Cubic Ca3PbSe4 from first principles

This crystal was derived from CaSe (Fm-3m) by replacing 25% of the Ca by Pb in an ordered pattern.

We optimised the atoms and lattice with plane-wave PBEsol in VASP, keeping the symmetry. We then ran r2SCAN (VASP) on the result. For comparison we relaxed it with the machine-learned potential PET-OMAD-S.

Computing times, on virtual CPUs of a shared server
Method | k-points | One run
PBEsol (VASP) | 5×5×5 | 64 s on 1 CPU
r2SCAN (VASP) | 5×5×5 | 3.3 min on 1 CPU
PET-OMAD-S | n/a | 1.7 s on 1 CPU
One run is the wall time to compute the 8-atom cell from scratch, at fixed geometry with those k-points, plus any analysis of its bands, orbitals and charges, which differs between methods.

Spin-orbit coupling is left out of the properties listed below, though the crystal holds Pb. The thermal expansion is from quasi-harmonic theory to first order, for the perfect crystal. Against 85 measured crystals, PBEsol's mean coefficient was typically 8% off in insulators and 12% in metals, mostly too low, and one time in ten a quarter off or more. The phonons were computed in supercells, with k-meshes of their own. The learned potential's expansion is only a rough guide: typically 10% off PBEsol's, and at times a third or more.

Method | Band gap (eV) | Formation energy (eV/atom) | Volume per atom (Å³) | Mean linear thermal expansion coefficient at 300 K (10⁻⁶/K)
PBEsol | 1.00 | −1.661 | 26.25 | 14.8
PET-OMAD-S | n/a | n/a | 26.22 | 15.6
r2SCAN | 1.29 | n/a | n/a | n/a

In PBEsol the gap is direct in this ordered cell; the valence edge is mainly Se p and Pb s; the conduction edge is mainly Pb p. PBE in the program GPAW has no result, as it didn't converge within the allowed steps.

At 0 K, PBEsol finds no imaginary vibration at the zone centre.

The crystal is cubic (Pm-3m). Its primitive cell in extended XYZ format, in Å:
8
Lattice="-5.9438 0 0 0 0 5.9438 0 5.9438 0" pbc="T T T"
Pb 0 0 0
Ca 0 2.972 2.972
Ca -2.972 2.972 0
Ca -2.972 0 2.972
Se -2.972 2.972 2.972
Se -2.972 0 0
Se 0 0 2.972
Se 0 2.972 0